Relaxed structures: Ti2ZnSn

Hydrostatic pressure was applied to Ti2ZnSn. The atoms and the lattice relaxed at each pressure.

Ti2ZnSn (Pmmm), at 1.5 GPa, relaxed in PBEsol:
{"group": "Pmmm", "cell": {"a": 2.913, "b": 4.0, "c": 5.664}, "sites": [["Sn", "1c", 0, 0, 0.5], ["Ti", "2t", 0.5, 0.5, 0.2357], ["Zn", "1a", 0, 0, 0]]}

Ti2ZnSn (Pmmm), at 3 GPa, relaxed in PBEsol:
{"group": "Pmmm", "cell": {"a": 2.902, "b": 3.984, "c": 5.642}, "sites": [["Sn", "1c", 0, 0, 0.5], ["Ti", "2t", 0.5, 0.5, 0.2357], ["Zn", "1a", 0, 0, 0]]}

Ti2ZnSn (Pmmm), at 4.5 GPa, relaxed in PBEsol:
{"group": "Pmmm", "cell": {"a": 2.892, "b": 3.968, "c": 5.621}, "sites": [["Sn", "1c", 0, 0, 0.5], ["Ti", "2t", 0.5, 0.5, 0.2356], ["Zn", "1a", 0, 0, 0]]}

Ti2ZnSn (Pmmm), at 6 GPa, relaxed in PBEsol:
{"group": "Pmmm", "cell": {"a": 2.882, "b": 3.953, "c": 5.601}, "sites": [["Sn", "1c", 0, 0, 0.5], ["Ti", "2t", 0.5, 0.5, 0.2356], ["Zn", "1a", 0, 0, 0]]}
